Relaxed structures: CoNiAl2

Films of CoNiAl2 with (010) faces were cut to different thicknesses. Each has the bulk's composition, and bare surfaces. Indices refer to the conventional cell of the ordered crystal (Pmc21). The in-plane lattice was held at the bulk's, and all atoms relaxed.

The (010) surface of CoNiAl2 (Pmc21), 4.9 Å film, relaxed in PBEsol (VASP):
8
Lattice="4.784 0 0 0 4.0206 0 0 0 16.9415" pbc="T T F"
Al 3.289 2.01 6.366
Al 0.897 0 7.182
Co 3.289 0 7.408
Ni 2.093 2.01 8.471
Ni 4.485 2.01 8.471
Co 0.897 0 9.533
Al 3.289 0 9.76
Al 0.897 2.01 10.576

The (010) surface of CoNiAl2 (Pmc21), 9.8 Å film, relaxed in PBEsol (VASP):
16
Lattice="4.784 0 0 0 4.0206 0 0 0 21.8624" pbc="T T F"
Al 3.139 2.01 6.268
Co 3.14 0 7.228
Al 0.748 0 7.42
Ni 1.917 2.01 8.481
Ni 4.362 2.01 8.481
Al 3.139 0 9.464
Co 0.748 0 10.008
Al 1.943 2.01 10.931
Al 4.335 2.01 10.931
Co 3.14 0 11.855
Al 0.747 0 12.399
Ni 1.97 2.01 13.381
Ni 4.309 2.01 13.381
Al 3.14 0 14.442
Co 0.748 0 14.634
Al 0.747 2.01 15.595

The (010) surface of CoNiAl2 (Pmc21), 14.8 Å film, relaxed in PBEsol (VASP):
24
Lattice="4.784 0 0 0 4.0206 0 0 0 26.7833" pbc="T T F"
Al 3.223 2.01 6.26
Co 3.094 0 7.221
Al 0.682 0 7.45
Ni 1.871 2.01 8.398
Ni 4.314 2.01 8.564
Al 3.082 0 9.449
Co 0.665 0 10.05
Al 1.848 2.01 10.793
Al 4.252 2.01 11.1
Co 3.057 0 11.802
Al 0.683 0 12.543
Ni 1.932 2.01 13.244
Ni 4.324 2.01 13.539
Al 3.075 0 14.24
Co 0.665 0 14.981
Al 1.86 2.01 15.683
Al 4.24 2.01 15.99
Co 3.057 0 16.733
Al 0.69 0 17.334
Ni 1.922 2.01 18.22
Ni 4.263 2.01 18.385
Al 3.074 0 19.333
Co 0.702 0 19.562
Al 0.831 2.01 20.523
